Crystal record: Zn3TaVO8 (Cmc21)

Zn3TaVO8 was modelled from Zn3V2O8 (Cmce) by replacing 50% of the V by Ta in an ordered pattern.

Method
We optimised the atoms and lattice with plane-wave HSE06 in our DFT code, keeping the symmetry. We then ran the hybrid DD-RSH-CAM+SOC (our DFT code) and local-orbital LDA+U (SIESTA; U = 2.5 eV on V 3d) on the result. For comparison we relaxed it with r2SCAN (our DFT code).

Computing times, on virtual CPUs of a shared AMD EPYC server
Method | k-points | One run
HSE06 (our DFT code) | 3×3×2 | 78 s on 2 CPUs
r2SCAN (our DFT code) | 4×4×3 | 89 s on 1 CPU
LDA+U (SIESTA) | 4×4×3 | not given
r2SCAN+D3(BJ)-ATM (our DFT code) | 4×4×3 | 72 s on 1 CPU
DD-RSH-CAM+SOC (our DFT code) | 2×2×2 | 5.7 min on 4 CPUs
HSE06+BSE (VASP) | 4×4×3 | not given
One run is the wall time to compute the 26-atom cell from scratch, at fixed geometry with those k-points, plus any analysis of its bands, orbitals and charges, which differs between methods. One run of DD-RSH-CAM+SOC (our DFT code) leaves out the run for its permittivity. Semilocal runs correct the energies, forces and stresses of HSE06 (our DFT code) for a coarse k-mesh, and a single run's time leaves them out. The time of a method with +BSE in its name includes its semilocal bands and screening, but not the run whose gap it borrows.

DD-RSH-CAM is a range-separated dielectric-dependent hybrid on PBE, with full exact exchange at short range and a share 1/ε∞ at long range. Its range is here the published mean, and isn't fitted. By the cell's electronic permittivity in r2SCAN, 1/ε∞ is 24.2%. The HSE06 k-mesh is coarse, which can put its gap about 0.05 eV off.

Structure
The crystal is orthorhombic, Cmc21 (No. 36), with a = 6.191 Å, b = 11.853 Å, c = 8.356 Å. Its sites are O 4a (0, 0.2465, 0.239), 4a (0, 0.2421, 0.752), 4a (0, 0.5092, 0.272), 4a (0, 0.0046, 0.725), 8b (0.260, 0.1309, 0.008), 8b (0.279, 0.3646, 0.000); Ta 4a (0, 0.3724, 0.380); V 4a (0, 0.1274, 0.618); Zn 4a (0, 0.2410, 0.995), 8b (0.244, 0.1126, 0.251). Ta has 4 O at 1.83 to 1.90 Å; V has 4 O at 1.69 to 1.76 Å; Zn has 6 O at 2.01 to 2.34 Å.

Properties
Method | Band gap (eV) | Formation energy (eV/atom) | Volume per atom (Å³) | Harmonic-mean hole mass (m_e)
HSE06 | 4.81 | −2.107 | 11.79 | n/a
r2SCAN | 3.30 | −2.235 | 11.63 | 1.83
DD-RSH-CAM+SOC | 6.55 | n/a | n/a | n/a
LDA+U | 3.37 | n/a | n/a | 1.72

In HSE06 the gap is indirect. Excitons were added by the Bethe-Salpeter equation (HSE06+BSE, in VASP), on PBEsol bands moved rigidly to the gap of HSE06. In tests, such excitons' binding energies lay up to 35% above those of published calculations. The ions are held still. In a polar crystal their screening weakens the real binding, at times severalfold if it is well under 1 eV. The equation's k-mesh and limited bands can put its refractive index 5% off, or 10% near the absorption edge. HSE06's gap is often 1 to 3 eV too narrow in a wide-gap crystal, and about 1 eV in a thin film, which puts the excitons too low by as much, and an index up to 15% too high. In HSE06+BSE, the lowest direct exciton's binding energy is 1.11 eV, the lowest bright exciton's energy is 4.01 eV and the mean refractive index at 589 nm is 2.13. The binding energy counts from the smallest direct gap, and that exciton is dark or weak.

Stability
At 0 K, HSE06 finds no imaginary vibration at the zone centre.